Trigonal Ga5NP3As from first principles

The starting structure is that of GaP (F-43m), with 1/5 of the P replaced by N and 1/5 of the P replaced by As in one ordered arrangement.

Method
We optimised the atoms and lattice with plane-wave r2SCAN in our DFT code, keeping the symmetry. For comparison we relaxed it with PBEsol (our DFT code).

Computing times, on virtual CPUs of a shared AMD EPYC server
Method | k-points | One run
r2SCAN (our DFT code) | 8×8×8 | 3.1 min on 1 CPU
r2SCAN (VASP) | 8×8×8 | not given
PBEsol (our DFT code) | 8×8×8 | 1.8 min on 1 CPU
LAK (VASP) | 8×8×8 | not given
MS0 (VASP) | 8×8×8 | not given
HSE06 (our DFT code) | 4×4×4 | 83 s on 2 CPUs
One run is the wall time to compute the 10-atom cell from scratch, at fixed geometry with those k-points, plus any analysis of its bands, orbitals and charges, which differs between methods. Semilocal runs correct the energies, forces and stresses of HSE06 (our DFT code) for a coarse k-mesh, and a single run's time leaves them out.

The formation energy's elemental references include orthorhombic P. The hardness isn't simulated, but is estimated as 0.151 times the shear modulus, by Teter's empirical rule. In tests on known covalent crystals, that was typically within 20% of the measured hardness, and at times 50% off. It leaves out the hardening of real samples by alloying, dopants and other defects.

Properties
Property | r2SCAN | PBEsol
Formation energy (eV/atom) | −0.354 | −0.257
Volume per atom (Å³) | 18.91 | 18.81
Bulk modulus (GPa) | n/a | 88
Vickers hardness estimate (GPa) | n/a | 7.0

It has no band gap in r2SCAN. It has none in HSE06 either. The tight-binding model GFN1-xTB disagrees on the volume per atom, giving 20.94 Å³. The machine-learned potential MACE-MPA-0 disagrees on the Vickers hardness estimate, giving 5.2 GPa.

Stability
At 0 K, r2SCAN finds no imaginary vibration at the zone centre, though the machine-learned potential MACE-MPA-0 finds it unstable, with imaginary vibration in a supercell of 40 atoms (down to 27i cm⁻¹).

Structure
The crystal is trigonal (R3m). Its primitive cell in JSON:
{"lattice_angstrom": [[-1.8845, 3.2641, 0.0], [1.8845, 3.2641, 0.0], [-1.8845, -1.088, -15.3708]], "species": ["N", "P", "P", "P", "Ga", "Ga", "Ga", "Ga", "Ga", "As"], "fractional": [[0.3495, 0.3011, 0.9516], [0.954, 0.092, 0.138], [0.552, 0.896, 0.3441], [0.1497, 0.7005, 0.5508], [0.005, 0.9899, 0.9849], [0.603, 0.794, 0.191], [0.2007, 0.5985, 0.3978], [0.7985, 0.4029, 0.6044], [0.3917, 0.2166, 0.825], [0.7458, 0.5083, 0.7625]]}